Relaxed structures: GaAlNP

Shear strain was applied to GaAlNP between [11-20] and [1-100]. The strain is the decrease of the right angle between them, in hundredths of a radian. Indices refer to the conventional cell of the ordered crystal (P3m1). Only the atoms relaxed in the strained cells.

GaAlNP (P3m1), +1.5% shear strain between [11-20] and [1-100], relaxed in PBE (VASP):
4
Lattice="1.7681 3.0362 0 1.7227 -3.0101 0 0 0 -5.8576" pbc="T T T"
Al 1.758 1.021 -5.619
N 0.004 0 -5.167
Ga 0.004 0 -3.168
P 1.739 1.021 -2.155

GaAlNP (P3m1), +3% shear strain between [11-20] and [1-100], relaxed in PBE (VASP):
4
Lattice="1.7908 3.0493 0 1.7001 -2.997 0 0 0 -5.8576" pbc="T T T"
Al 1.77 1.036 -5.619
N 0.009 -0.001 -5.167
Ga 0.007 -0.001 -3.168
P 1.735 1.034 -2.155

GaAlNP (P3m1), +4.5% shear strain between [11-20] and [1-100], relaxed in PBE (VASP):
4
Lattice="1.8134 3.0624 0 1.6774 -2.9839 0 0 0 -5.8576" pbc="T T T"
Al 1.783 1.05 -5.618
N 0.014 -0.002 -5.167
Ga 0.009 -0.001 -3.169
P 1.73 1.047 -2.154
